Crystal record: Cu2HgGeSe3Te (Cm)

This crystal was modelled from Ag2HgGeSe3Te (Cm) by replacing Ag by Cu.

Structure relaxed by r2SCAN in a DFT program. Relaxed separately: PBEsol, the machine-learned potential PET-OMAD-S and the hybrid HSE06.

Computing times, on virtual CPUs of a shared AMD EPYC server
Method | k-points | One run
r2SCAN | 7×7×6 | 3.4 min on 1 CPU
PBEsol | 7×7×6 | 2.3 min on 1 CPU
r2SCAN+SOC | 7×7×6 | 2.6 min on 4 CPUs
HSE06 | 7×7×6 | 85 s on 12 CPUs
HISS | 7×7×6 | 86 s on 12 CPUs
PET-OMAD-S | n/a | under 1 s on 1 CPU
One run is the wall time to compute the 8-atom cell from scratch, at fixed geometry with those k-points, plus any analysis of its bands, orbitals and charges, which differs between methods.

The density of states is a broadened average over interpolated bands, and can be 20% or more from the value at the Fermi level itself.

Property | Method and value
Formation energy (eV/atom) | r2SCAN gives −0.252, PBEsol gives −0.186, PET-OMAD-S gives −0.186, HSE06 gives −0.321
Volume per atom (Å³) | r2SCAN gives 24.53, PBEsol gives 23.99, PET-OMAD-S gives 23.99, HSE06 gives 24.75
Bulk modulus (GPa) | PET-OMAD-S gives 59
Density of states within 0.4 eV of E_F (states/eV per atom) | r2SCAN gives 0.12, PBEsol gives 0.14

It has no band gap in r2SCAN, and the states at the Fermi level are mainly Se p and Cu d.

At 0 K, r2SCAN finds no imaginary vibration at the zone centre.

The crystal is monoclinic (Cm). Its primitive cell in POSCAR format:
Cu2HgGeSe3Te
1.0
4.1748 -4.1617 0.0012
4.1748 4.1617 0.0012
-4.1046 0 5.6471
Ge Se Cu Te Hg
1 3 2 1 1
Direct
0.977 0.977 0.4793
0.8909 0.8909 0.7547
0.0844 0.6261 0.2144
0.6261 0.0844 0.2144
0.7648 0.2373 0.9996
0.2373 0.7648 0.9996
0.3623 0.3623 0.7709
0.4925 0.4925 0.4841